Crystal record: TaMnPtRh (I-4m2)

This crystal was built from TaMnIrRh (I-4m2) by replacing Ir by Pt.

How was it computed?
Structure relaxed by PBEsol in our DFT code. Relaxed separately: the hybrid HSE06 (our DFT code) and the machine-learned potential PET-OMat-S.

Computing times, on virtual CPUs of a shared AMD EPYC server
Method | k-points | One run
PBEsol (our DFT code) | 10×10×6 | 2.6 min on 1 CPU
r2SCAN (our DFT code) | 10×10×6 | 2.3 min on 1 CPU
TM (VASP) | 10×10×6 | not given
HSE06 (our DFT code) | 8×8×5 | 2 min on 12 CPUs
PET-OMat-S | n/a | under 1 s on 1 CPU
PBEsol+DMFT (w2dynamics) | 16×16×16 | not given
One run is the wall time to compute the 8-atom cell from scratch, at fixed geometry with those k-points, plus any analysis of its bands, orbitals and charges, which differs between methods. DMFT's k-points and times are for primitive cells, which can have fewer atoms, and one run covers its bands and all the iterations of its loop.

The formation energy's elemental references include antiferromagnetic fcc Mn. HSE06 tends to make a metal's bands too wide and its moments too large, so a GGA is often nearer to measurement. The density of states is a broadened average over interpolated bands, and can be 20% or more from the value at the Fermi level itself. Bulk TaMnPtRh was computed with one antiparallel order, which can lower its symmetry. At its relaxed geometry under PBEsol, the parallel order ends about 90 meV per magnetic atom higher, and no other order was tried.

What does the calculation predict?
Formation energy (eV/atom): PBEsol gives −0.506, HSE06 gives −0.728, PET-OMat-S gives −0.519
Volume per atom (Å³): PBEsol gives 14.37, HSE06 gives 15.27, PET-OMat-S gives 15.01
Bulk modulus (GPa): PBEsol gives 236, PET-OMat-S gives 173
Density of states within 0.4 eV of E_F (states/eV per atom): PBEsol gives 0.72, HSE06 gives 0.31

It has no band gap in PBEsol. It has none in HSE06 either. The hybrid HISS in our DFT code has no result, as it relaxes the parent to another structure. Dynamical mean-field theory (PBEsol+DMFT in w2dynamics; U = 6 eV and J = 0.76 eV on Mn d; U = 4.5 eV and J = 0.67 eV on Rh d) describes the paramagnet at 600 K. Such results depend on U and J. The paramagnet is a bad metal, in which d electrons of Mn scatter too strongly to form quasiparticles, so it has no mass enhancement. It has unscreened d moments of up to 3.1 μB.

What is known of its stability?
At 0 K, PBEsol finds no imaginary vibration at the zone centre.

Where are the atoms?
The crystal is tetragonal (I-4m2). Its 8-atom cell in JSON:
{"lattice_angstrom": [[0.0, 3.8694, 0.0], [-3.8694, 0.0, 0.0], [0.0, 0.0, 7.6763]], "species": ["Mn", "Mn", "Rh", "Rh", "Ta", "Ta", "Pt", "Pt"], "fractional": [[0.0, 0.0, 0.5], [0.5, 0.5, 0.0], [0.0, 0.5, 0.25], [0.5, 0.0, 0.75], [0.0, 0.0, 0.0], [0.5, 0.5, 0.5], [0.5, 0.0, 0.25], [0.0, 0.5, 0.75]]}